Hexagonal Hf4ZnC3 from first principles

Hf4ZnC3 was modelled from Hf4GaC3 (P63/mmc) by replacing Ga by Zn.

r2SCAN: meta-GGA DFT (VASP), gave the structure
PBEsol: plane-wave DFT (VASP), relaxed for itself
MACE-MPA-0: machine-learned potential, relaxed for itself

Computing times, on virtual CPUs of a shared Intel Xeon server
Method | k-points | One run
r2SCAN (VASP) | 11×11×1 | not given
r2SCAN (GPAW) | 11×11×1 | 3.4 min on 8 CPUs
PBEsol (VASP) | 11×11×1 | not given
OFR2 (VASP) | 11×11×1 | not given
MACE-MPA-0 | n/a | under 1 s on 1 CPU
One run is the wall time to compute the 16-atom cell from scratch, at fixed geometry with those k-points, plus any analysis of its bands, orbitals and charges, which differs between methods.

The formation energy's elemental references include diamond-cubic C. The density of states is a broadened average over interpolated bands, and can be 20% or more from the value at the Fermi level itself.

Method | Formation energy (eV/atom) | Volume per atom (Å³) | Bulk modulus (GPa) | Density of states within 0.4 eV of E_F (states/eV per atom)
r2SCAN | −0.943 | 14.39 | n/a | 0.28
PBEsol | −0.830 | 14.14 | n/a | 0.35
MACE-MPA-0 | −0.845 | 14.51 | 160 | n/a

It has no band gap in r2SCAN, and the states at the Fermi level are mainly Hf d.

At 0 K, MACE-MPA-0 finds no imaginary vibration in a supercell of 64 atoms.

data_Hf4ZnC3
_symmetry_space_group_name_H-M 'P63/mmc'
_symmetry_Int_Tables_number 194
_cell_length_a 3.28
_cell_length_b 3.28
_cell_length_c 24.725
_cell_angle_alpha 90
_cell_angle_beta 90
_cell_angle_gamma 120
loop_
_atom_site_label
_atom_site_fract_x
_atom_site_fract_y
_atom_site_fract_z
C1 0 0 0
C2 0.6667 0.3333 0.1104
Zn1 0.3333 0.6667 0.25
Hf1 0 0 0.1577
Hf2 0.3333 0.6667 0.0524